Relaxed structures: Sn

Films of Sn with (110) faces were cut to different thicknesses. Each has the bulk's composition, and bare surfaces. The in-plane lattice was held at the bulk's, and all atoms relaxed.

The (110) surface of Sn (I4/mmm), 5.0 Å film, relaxed in PBE (Quantum ESPRESSO):
2
Lattice="3.3494 0.0027 0 -0.4308 3.3216 0 0 0 15.5087" pbc="T T F"
Sn 1.459 1.662 6.582
Sn 0 0 8.927

The (110) surface of Sn (I4/mmm), 10.0 Å film, relaxed in PBE (Quantum ESPRESSO):
4
Lattice="3.3494 0.0027 0 -0.4308 3.3216 0 0 0 20.5262" pbc="T T F"
Sn 1.459 1.662 6.614
Sn 0 0 8.942
Sn 1.459 1.662 11.584
Sn 0 0 13.913

The (110) surface of Sn (I4/mmm), 15.1 Å film, relaxed in PBE (Quantum ESPRESSO):
6
Lattice="3.3494 0.0027 0 -0.4308 3.3216 0 0 0 25.5437" pbc="T T F"
Sn 1.459 1.662 6.682
Sn 0 0 8.977
Sn 1.459 1.662 11.559
Sn 0 0 13.985
Sn 1.459 1.662 16.567
Sn 0 0 18.861

The (110) surface of Sn (I4/mmm), 20.1 Å film, relaxed in PBE (Quantum ESPRESSO):
8
Lattice="3.3494 0.0027 0 -0.4308 3.3216 0 0 0 30.5612" pbc="T T F"
Sn 1.459 1.662 6.658
Sn 0 0 9.004
Sn 1.459 1.662 11.589
Sn 0 0 14.023
Sn 1.459 1.662 16.538
Sn 0 0 18.972
Sn 1.459 1.662 21.557
Sn 0 0 23.903
